Relaxed structures: SrTiO3

In SrTiO3, one Sr atom in 8 was replaced by Ag, Ba or Bi. All runs used one cell of 40 atoms, in which the atoms and the lattice relaxed.

SrTiO3 (Pm-3m), relaxed in PBE (CP2K):
{"group": "Pm-3m", "cell": {"a": 3.948}, "sites": [["O", "3d", 0, 0, 0.5], ["Sr", "1b", 0.5, 0.5, 0.5], ["Ti", "1a", 0, 0, 0]]}

Ag substituting for Sr in SrTiO3 (Pm-3m), 1 in 8, relaxed in PBEsol (Quantum ESPRESSO):
{"group": "Pm-3m", "cell": {"a": 7.766}, "sites": [["Ag", "1a", 0, 0, 0], ["O", "12i", 0, 0.2543, 0.2543], ["O", "12j", 0.2507, 0.2507, 0.5], ["Sr", "1b", 0.5, 0.5, 0.5], ["Sr", "3c", 0, 0.5, 0.5], ["Sr", "3d", 0, 0, 0.5], ["Ti", "8g", 0.2486, 0.2486, 0.2486]]}

Ag substituting for Sr in SrTiO3 (Pm-3m), 1 in 8, relaxed in TPSS (VASP):
{"group": "Pm-3m", "cell": {"a": 7.85}, "sites": [["Ag", "1a", 0, 0, 0], ["O", "12i", 0, 0.2543, 0.2543], ["O", "12j", 0.2507, 0.2507, 0.5], ["Sr", "1b", 0.5, 0.5, 0.5], ["Sr", "3c", 0, 0.5, 0.5], ["Sr", "3d", 0, 0, 0.5], ["Ti", "8g", 0.2486, 0.2486, 0.2486]]}

Ag substituting for Sr in SrTiO3 (Pm-3m), 1 in 8, relaxed in PBE (CP2K):
{"group": "Pm-3m", "cell": {"a": 7.889}, "sites": [["Ag", "1a", 0, 0, 0], ["O", "12i", 0, 0.2542, 0.2542], ["O", "12j", 0.2504, 0.2504, 0.5], ["Sr", "1b", 0.5, 0.5, 0.5], ["Sr", "3c", 0, 0.5, 0.5], ["Sr", "3d", 0, 0, 0.5], ["Ti", "8g", 0.2484, 0.2484, 0.2484]]}

Ba substituting for Sr in SrTiO3 (Pm-3m), 1 in 8, relaxed in PBEsol (Quantum ESPRESSO):
{"group": "Pm-3m", "cell": {"a": 7.796}, "sites": [["Ba", "1a", 0, 0, 0], ["O", "12i", 0, 0.2532, 0.2532], ["O", "12j", 0.2512, 0.2512, 0.5], ["Sr", "1b", 0.5, 0.5, 0.5], ["Sr", "3c", 0, 0.5, 0.5], ["Sr", "3d", 0, 0, 0.5], ["Ti", "8g", 0.2512, 0.2512, 0.2512]]}

Ba substituting for Sr in SrTiO3 (Pm-3m), 1 in 8, relaxed in TPSS (VASP):
{"group": "Pm-3m", "cell": {"a": 7.877}, "sites": [["Ba", "1a", 0, 0, 0], ["O", "12i", 0, 0.2529, 0.2529], ["O", "12j", 0.251, 0.251, 0.5], ["Sr", "1b", 0.5, 0.5, 0.5], ["Sr", "3c", 0, 0.5, 0.5], ["Sr", "3d", 0, 0, 0.5], ["Ti", "8g", 0.2511, 0.2511, 0.2511]]}

Ba substituting for Sr in SrTiO3 (Pm-3m), 1 in 8, relaxed in PBE (CP2K):
{"group": "Pm-3m", "cell": {"a": 7.921}, "sites": [["Ba", "1a", 0, 0, 0], ["O", "12i", 0, 0.2532, 0.2532], ["O", "12j", 0.2511, 0.2511, 0.5], ["Sr", "1b", 0.5, 0.5, 0.5], ["Sr", "3c", 0, 0.5, 0.5], ["Sr", "3d", 0, 0, 0.5], ["Ti", "8g", 0.2513, 0.2513, 0.2513]]}

Bi substituting for Sr in SrTiO3 (Pm-3m), 1 in 8, relaxed in PBEsol (Quantum ESPRESSO):
{"group": "Pm-3m", "cell": {"a": 7.777}, "sites": [["Bi", "1a", 0, 0, 0], ["O", "12i", 0, 0.2467, 0.2467], ["O", "12j", 0.2491, 0.2491, 0.5], ["Sr", "1b", 0.5, 0.5, 0.5], ["Sr", "3c", 0, 0.5, 0.5], ["Sr", "3d", 0, 0, 0.5], ["Ti", "8g", 0.2505, 0.2505, 0.2505]]}

Bi substituting for Sr in SrTiO3 (Pm-3m), 1 in 8, relaxed in TPSS (VASP):
{"group": "Pm-3m", "cell": {"a": 7.857}, "sites": [["Bi", "1a", 0, 0, 0], ["O", "12i", 0, 0.2459, 0.2459], ["O", "12j", 0.2488, 0.2488, 0.5], ["Sr", "1b", 0.5, 0.5, 0.5], ["Sr", "3c", 0, 0.5, 0.5], ["Sr", "3d", 0, 0, 0.5], ["Ti", "8g", 0.2502, 0.2502, 0.2502]]}

Bi substituting for Sr in SrTiO3 (Pm-3m), 1 in 8, relaxed in PBE (CP2K):
{"group": "Pm-3m", "cell": {"a": 7.899}, "sites": [["Bi", "1a", 0, 0, 0], ["O", "12i", 0, 0.2468, 0.2468], ["O", "12j", 0.2493, 0.2493, 0.5], ["Sr", "1b", 0.5, 0.5, 0.5], ["Sr", "3c", 0, 0.5, 0.5], ["Sr", "3d", 0, 0, 0.5], ["Ti", "8g", 0.2506, 0.2506, 0.2506]]}
